Crystal record: NiW3 (Fm-3m)

NiW3 was built from TaW3 (Fm-3m) by replacing Ta by Ni.

PBEsol: plane-wave DFT (GPAW), gave the structure
SevenNet-0: machine-learned potential, relaxed for itself
PBE: plane-wave DFT (Quantum ESPRESSO), relaxed for itself

Computing times, on virtual CPUs of a shared server
Method | k-points | One run
PBEsol (GPAW) | 11×11×11 | not given
PBE (Quantum ESPRESSO) | 11×11×11 | 2.1 min on 2 CPUs
r2SCAN (Quantum ESPRESSO) | 11×11×11 | 7.7 min on 8 CPUs
SevenNet-0 | n/a | under 1 s on 1 CPU
One run is the wall time to compute the 4-atom cell from scratch, at fixed geometry with those k-points, plus any analysis of its bands, orbitals and charges, which differs between methods.

A machine-learned potential finds that this structure, once disturbed, distorts and gains at least 25 meV per atom. The properties listed below are for a state with no moment on Ni.

data_NiW3
_symmetry_space_group_name_H-M 'Fm-3m'
_symmetry_Int_Tables_number 225
_cell_length_a 6.151
_cell_length_b 6.151
_cell_length_c 6.151
_cell_angle_alpha 90
_cell_angle_beta 90
_cell_angle_gamma 90
loop_
_atom_site_label
_atom_site_fract_x
_atom_site_fract_y
_atom_site_fract_z
Ni1 0 0 0
W1 0.25 0.25 0.25
W2 0 0 0.5

Formation energy (eV/atom): PBEsol gives 0.262, SevenNet-0 gives 0.058, PBE gives 0.260
Volume per atom (Å³): PBEsol gives 14.55, SevenNet-0 gives 15.03, PBE gives 15.00
Bulk modulus (GPa): PBEsol gives 289, SevenNet-0 gives 289
Shear modulus (GPa): PBEsol gives 50, SevenNet-0 gives 43
Highest TO phonon at Γ (cm⁻¹): PBEsol gives 193, SevenNet-0 gives 147, PBE gives 187

It has no band gap in PBEsol. The force field EAM disagrees on the shear modulus, giving 117 GPa.

At 0 K, PBEsol finds no imaginary vibration at the zone centre. In PBEsol it is unstable against its elements.